Relaxed structures: Zn2SSe

Biaxial strain was applied to Zn2SSe in the (100) plane. Positive strain is tensile. Indices refer to the conventional cell of the ordered crystal (Cm). On the cubic axes of the simpler crystal in which S and Se aren't told apart, (100) is of the type {111}. The atoms and the rest of the lattice relaxed, so that the only stress is the imposed one.

Zn2SSe (Cm), -1% biaxial strain in the (100) plane, relaxed in PBEsol:
{"group": "Cm", "cell": {"a": 12.959, "b": 3.846, "c": 6.663, "beta": 99.9}, "sites": [["S", "2a", 0.1859, 0, 0.0584], ["S", "2a", 0.4388, 0, 0.8178], ["Se", "2a", 0.1876, 0.5, 0.5651], ["Se", "2a", 0.4348, 0.5, 0.3073], ["Zn", "2a", 0.0042, 0, 0.9912], ["Zn", "2a", 0.2446, 0.5, 0.2381], ["Zn", "2a", 0.2569, 0, 0.7619], ["Zn", "2a", 0.4973, 0, 0.5102]]}

Zn2SSe (Cm), -0.5% biaxial strain in the (100) plane, relaxed in PBEsol:
{"group": "Cm", "cell": {"a": 12.919, "b": 3.865, "c": 6.696, "beta": 99.98}, "sites": [["S", "2a", 0.1862, 0, 0.0587], ["S", "2a", 0.4391, 0, 0.8178], ["Se", "2a", 0.188, 0.5, 0.5651], ["Se", "2a", 0.4352, 0.5, 0.3076], ["Zn", "2a", 0.0037, 0, 0.9911], ["Zn", "2a", 0.2444, 0.5, 0.238], ["Zn", "2a", 0.2564, 0, 0.7618], ["Zn", "2a", 0.4969, 0, 0.5101]]}

Zn2SSe (Cm), +0.5% biaxial strain in the (100) plane, relaxed in PBEsol:
{"group": "Cm", "cell": {"a": 12.842, "b": 3.904, "c": 6.763, "beta": 100.15}, "sites": [["S", "2a", 0.0603, 0.5, 0.1822], ["S", "2a", 0.3131, 0.5, 0.941], ["Se", "2a", 0.0639, 0, 0.6919], ["Se", "2a", 0.3112, 0, 0.4348], ["Zn", "2a", 0.0038, 0.5, 0.4901], ["Zn", "2a", 0.2446, 0.5, 0.2385], ["Zn", "2a", 0.2562, 0, 0.7623], ["Zn", "2a", 0.497, 0.5, 0.0093]]}

Zn2SSe (Cm), +1% biaxial strain in the (100) plane, relaxed in PBEsol:
{"group": "Cm", "cell": {"a": 12.804, "b": 3.924, "c": 6.797, "beta": 100.23}, "sites": [["S", "2a", 0.06, 0.5, 0.1822], ["S", "2a", 0.3128, 0.5, 0.9408], ["Se", "2a", 0.0635, 0, 0.6917], ["Se", "2a", 0.3108, 0, 0.4347], ["Zn", "2a", 0.0041, 0.5, 0.4902], ["Zn", "2a", 0.245, 0.5, 0.2386], ["Zn", "2a", 0.2564, 0, 0.7624], ["Zn", "2a", 0.4974, 0.5, 0.0094]]}

Zn2SSe (Cm), +1% biaxial strain in the (100) plane, other dimensions held, relaxed in PBEsol:
{"group": "Cm", "cell": {"a": 12.884, "b": 3.924, "c": 6.797, "beta": 100.16}, "sites": [["S", "2a", 0.0602, 0.5, 0.1824], ["S", "2a", 0.3131, 0.5, 0.941], ["Se", "2a", 0.0638, 0, 0.6918], ["Se", "2a", 0.3111, 0, 0.4347], ["Zn", "2a", 0.0038, 0.5, 0.4901], ["Zn", "2a", 0.2447, 0.5, 0.2386], ["Zn", "2a", 0.2561, 0, 0.7622], ["Zn", "2a", 0.4971, 0.5, 0.0093]]}
